Relaxed structures: CsAuTe

One point defect at a time was put into CsAuTe: Au-on-Cs antisite; Cs-on-Au antisite. The perfect cell has 24 atoms. Its lattice was held, and the atoms relaxed.

CsAuTe (Pmma), relaxed in HSE06:
{"group": "Pmma", "cell": {"a": 6.338, "b": 5.432, "c": 7.363}, "sites": [["Au", "2b", 0, 0.5, 0], ["Cs", "2e", 0.25, 0, 0.7085], ["Te", "2f", 0.25, 0.5, 0.2816]]}

CsAuTe (Pmma), relaxed in r2SCAN:
{"group": "Pmma", "cell": {"a": 6.245, "b": 5.398, "c": 7.298}, "sites": [["Au", "2b", 0, 0.5, 0], ["Cs", "2e", 0.25, 0, 0.714], ["Te", "2f", 0.25, 0.5, 0.2875]]}

CsAuTe (Pmma), relaxed in r2SCAN+D4:
{"group": "Pmma", "cell": {"a": 6.163, "b": 5.344, "c": 7.276}, "sites": [["Au", "2b", 0, 0.5, 0], ["Cs", "2e", 0.25, 0, 0.7118], ["Te", "2f", 0.25, 0.5, 0.2906]]}

A neutral Au-on-Cs antisite in CsAuTe (Pmma), 24-atom cell, relaxed in HSE06:
24
Lattice="0 -10.8632 0 -6.338 -5.4316 -7.3633 6.338 5.4316 -7.3633" pbc="T T T"
Au -0.047 -8.149 -14.557
Au -0.047 -2.713 -14.557
Cs -1.585 -5.431 -12.593
Cs -1.585 -10.862 -12.409
Te 1.446 -8.075 -12.423
Te 1.446 -2.787 -12.423
Cs 2.072 0.001 -9.722
Cs 1.902 -5.431 -9.393
Te -1.585 -8.039 -9.064
Te -1.585 -2.828 -9.064
Au -1.585 -5.434 -8.988
Au 3.216 -2.717 -7.194
Au 3.216 2.719 -7.194
Au -3.263 -13.619 -7.072
Au -3.263 -8.11 -7.072
Au 0.094 -8.11 -7.072
Au 0.094 -2.755 -7.072
Cs -1.585 -10.864 -5.18
Te 1.723 -8.219 -5.06
Te 1.723 -2.643 -5.06
Cs 1.097 -5.431 -2.359
Cs 1.267 0.001 -2.03
Te -1.585 -8.21 -1.944
Te -1.585 -2.652 -1.945

A neutral Au-on-Cs antisite in CsAuTe (Pmma), 24-atom cell, relaxed in PBEsol:
24
Lattice="0 -10.7859 0 -5.8873 -5.3929 -7.2606 5.8873 5.3929 -7.2606" pbc="T T T"
Au 0.007 -8.074 -14.333
Au 0.007 -2.713 -14.333
Cs -1.472 -5.394 -12.513
Cs -1.472 -10.786 -12.338
Te 1.439 -8.063 -12.149
Te 1.439 -2.724 -12.149
Cs 1.696 -0.001 -9.388
Te -1.472 -7.985 -9.161
Cs 1.834 -5.394 -9.195
Te -1.472 -2.795 -9.161
Au -1.472 -5.39 -9.063
Au 2.937 -2.681 -7.072
Au 2.937 2.68 -7.072
Au -2.94 -8.032 -6.995
Au -0.004 -8.032 -6.994
Au -2.94 -2.752 -6.995
Au -0.004 -2.753 -6.995
Cs -1.472 -10.786 -5.09
Te 1.505 -8.117 -4.888
Te 1.504 -2.67 -4.888
Cs 1.247 -5.394 -2.128
Te -1.472 -8.041 -1.972
Te -1.472 -2.746 -1.972
Cs 1.109 -0.001 -1.934

A neutral Au-on-Cs antisite in CsAuTe (Pmma), 24-atom cell, relaxed in r2SCAN:
24
Lattice="0 -10.796 0 -6.2452 -5.398 -7.2981 6.2452 5.398 -7.2981" pbc="T T T"
Au -0.003 -8.091 -14.415
Au -0.004 -2.705 -14.416
Cs -1.561 -5.398 -12.581
Cs -1.561 -10.796 -12.391
Te 1.513 -8.054 -12.289
Te 1.512 -2.742 -12.29
Cs 1.851 0 -9.442
Cs 1.87 -5.398 -9.234
Te -1.561 -8.01 -9.125
Au -1.561 -5.398 -9.054
Te -1.561 -2.786 -9.125
Au 3.125 -2.692 -7.117
Au 3.126 2.693 -7.118
Au -3.14 -8.061 -7.039
Au 0.017 -8.061 -7.039
Au -3.139 -2.735 -7.038
Au 0.016 -2.735 -7.038
Cs -1.561 -10.796 -5.087
Te 1.61 -8.14 -4.992
Te 1.609 -2.656 -4.991
Cs 1.272 -5.398 -2.143
Te -1.561 -8.099 -1.923
Te -1.561 -2.698 -1.925
Cs 1.252 0 -1.936

A neutral Au-on-Cs antisite in CsAuTe (Pmma), 24-atom cell, relaxed in r2SCAN+D4:
24
Lattice="0 -10.6878 0 -6.1634 -5.3439 -7.2756 6.1634 5.3439 -7.2756" pbc="T T T"
Au 0.006 -8.011 -14.372
Au 0.005 -2.678 -14.373
Cs -1.541 -5.344 -12.546
Cs -1.541 -10.688 -12.333
Te 1.504 -7.992 -12.231
Te 1.503 -2.696 -12.232
Cs 1.78 0 -9.391
Cs 1.857 -5.344 -9.223
Te -1.541 -7.952 -9.132
Au -1.541 -5.343 -9.05
Te -1.541 -2.734 -9.132
Au 3.076 -2.667 -7.097
Au 3.076 2.666 -7.097
Au -3.084 -7.974 -7.015
Au 0.002 -7.974 -7.015
Au -3.083 -2.713 -7.015
Au 0.002 -2.713 -7.015
Cs -1.541 -10.688 -5.049
Te 1.578 -8.04 -4.956
Te 1.578 -2.648 -4.956
Cs 1.302 -5.344 -2.116
Te -1.541 -7.99 -1.935
Te -1.541 -2.698 -1.936
Cs 1.224 0 -1.947

A neutral Cs-on-Au antisite in CsAuTe (Pmma), 24-atom cell, relaxed in HSE06:
24
Lattice="0 -10.8632 0 -6.338 -5.4316 -7.3633 6.338 5.4316 -7.3633" pbc="T T T"
Au 0.117 -8.27 -14.482
Cs -1.577 -5.565 -12.617
Te 1.672 -2.945 -12.571
Cs -1.457 -11.06 -12.545
Te 1.507 -8.48 -12.309
Te -1.533 -3.054 -9.746
Te -1.703 -8.378 -9.489
Cs 1.428 -5.629 -9.512
Cs 1.551 -0.133 -9.441
Cs -4.495 -5.368 -9.228
Au -0.144 -2.834 -7.574
Cs -3.185 -11.8 -7.352
Au -0.15 -8.298 -7.377
Au -6.22 -8.297 -7.32
Au -3.186 -8.306 -7.349
Au 3.154 -2.706 -7.346
Au 3.154 2.673 -7.347
Cs -1.876 -5.366 -5.481
Te 1.364 -2.57 -5.466
Te 1.489 -8.155 -5.357
Cs -1.24 -10.631 -4.463
Cs 1.201 -5.199 -2.873
Te -1.522 -2.723 -1.976
Te -1.394 -8.01 -1.862

A neutral Cs-on-Au antisite in CsAuTe (Pmma), 24-atom cell, relaxed in r2SCAN:
24
Lattice="0 -10.796 0 -6.2452 -5.398 -7.2981 6.2452 5.398 -7.2981" pbc="T T T"
Au 0.142 -8.187 -14.363
Cs -1.45 -10.974 -12.526
Cs -1.548 -5.529 -12.538
Te 1.666 -2.909 -12.398
Te 1.515 -8.404 -12.175
Te -1.547 -3.005 -9.69
Te -1.697 -8.307 -9.466
Cs 1.42 -5.575 -9.338
Cs 1.517 -0.13 -9.326
Cs -4.478 -5.35 -9.125
Au -0.173 -2.791 -7.502
Cs -3.138 -11.662 -7.282
Au -6.098 -8.274 -7.252
Au -0.178 -8.273 -7.314
Au -3.138 -8.225 -7.283
Au 3.108 -2.697 -7.284
Au 3.108 2.619 -7.283
Cs -1.798 -5.35 -5.438
Te 1.34 -2.553 -5.386
Te 1.455 -8.144 -5.284
Cs -1.263 -10.607 -4.423
Cs 1.235 -5.209 -2.845
Te -1.486 -2.746 -1.984
Te -1.37 -7.948 -1.884

A neutral Cs-on-Au antisite in CsAuTe (Pmma), 24-atom cell, relaxed in r2SCAN+D4:
24
Lattice="0 -10.6878 0 -6.1634 -5.3439 -7.2756 6.1634 5.3439 -7.2756" pbc="T T T"
Au 0.14 -8.099 -14.323
Cs -1.442 -10.851 -12.488
Cs -1.526 -5.482 -12.47
Te 1.626 -2.862 -12.353
Te 1.505 -8.294 -12.128
Te -1.534 -2.952 -9.665
Te -1.657 -8.207 -9.444
Cs 1.414 -5.506 -9.306
Cs 1.499 -0.138 -9.325
Cs -4.437 -5.299 -9.121
Au -0.169 -2.751 -7.47
Cs -3.1 -11.513 -7.262
Au -0.148 -8.203 -7.286
Au -3.098 -8.113 -7.261
Au 3.068 -2.673 -7.26
Au 3.068 2.563 -7.261
Au -6.046 -8.203 -7.236
Cs -1.759 -5.297 -5.405
Te 1.327 -2.522 -5.341
Te 1.455 -8.096 -5.231
Cs -1.279 -10.523 -4.403
Cs 1.247 -5.18 -2.847
Te -1.484 -2.752 -2.017
Te -1.354 -7.871 -1.903
